Y2SrTiO6 (R32)

This crystal was derived from Sc2PbZrO6 (R32; itself made from LaAlO3 by substitution) by replacing Sc by Y, then replacing Zr by Ti, then replacing Pb by Sr.

Method
The geometry is from PBEsol (Quantum ESPRESSO, 80 Ry cutoff) under symmetry constraints. Single-point runs followed with r2SCAN (VASP). Values from the machine-learned potential MACE-MPA-0+D3(BJ) and PW91 (VASP) follow a separate relaxation.

Computing times, on virtual CPUs of a shared server
Method | k-points | One run
PBEsol (Quantum ESPRESSO) | 5×5×5 | 2.7 min on 4 CPUs
PW91 (VASP) | 5×5×5 | not given
r2SCAN (VASP) | 5×5×5 | not given
MACE-MPA-0+D3(BJ) | n/a | under 1 s on 1 CPU
One run is the wall time to compute the 10-atom cell from scratch, at fixed geometry with those k-points, plus any analysis of its bands, orbitals and charges, which differs between methods.

A machine-learned potential finds that this structure, once disturbed, distorts and gains at least 176 meV per atom.

Properties
Band gap (eV): PBEsol gives 2.26, r2SCAN gives 2.50, PW91 gives 2.15
Formation energy (eV/atom): PBEsol gives −3.117, MACE-MPA-0+D3(BJ) gives −3.241
Volume per atom (Å³): PBEsol gives 14.51, MACE-MPA-0+D3(BJ) gives 14.96, PW91 gives 15.14
Harmonic-mean electron mass (m_e): PBEsol gives 0.993, r2SCAN gives 1.173, PW91 gives 1.088

In PBEsol the gap is indirect; the valence edge is mainly O p; the conduction edge is mainly Ti d.

Stability
At 0 K, MACE-MPA-0+D3(BJ) finds it unstable, with imaginary vibration at the zone centre (down to 307i cm⁻¹).

Structure
The crystal is trigonal, R32 (No. 155, hexagonal axes), with a = 5.807 Å, c = 14.899 Å. Its sites are O 9d (0, 0.3999, 0), 9e (0, 0.6886, 1/2); Y 6c (0, 0, 0.2542); Ti 3b (0, 0, 1/2); Sr 3a (0, 0, 0). Sr has 3 O at 2.32 Å; Y has 6 O at 2.13 to 2.39 Å; Ti has 3 O at 1.81 Å.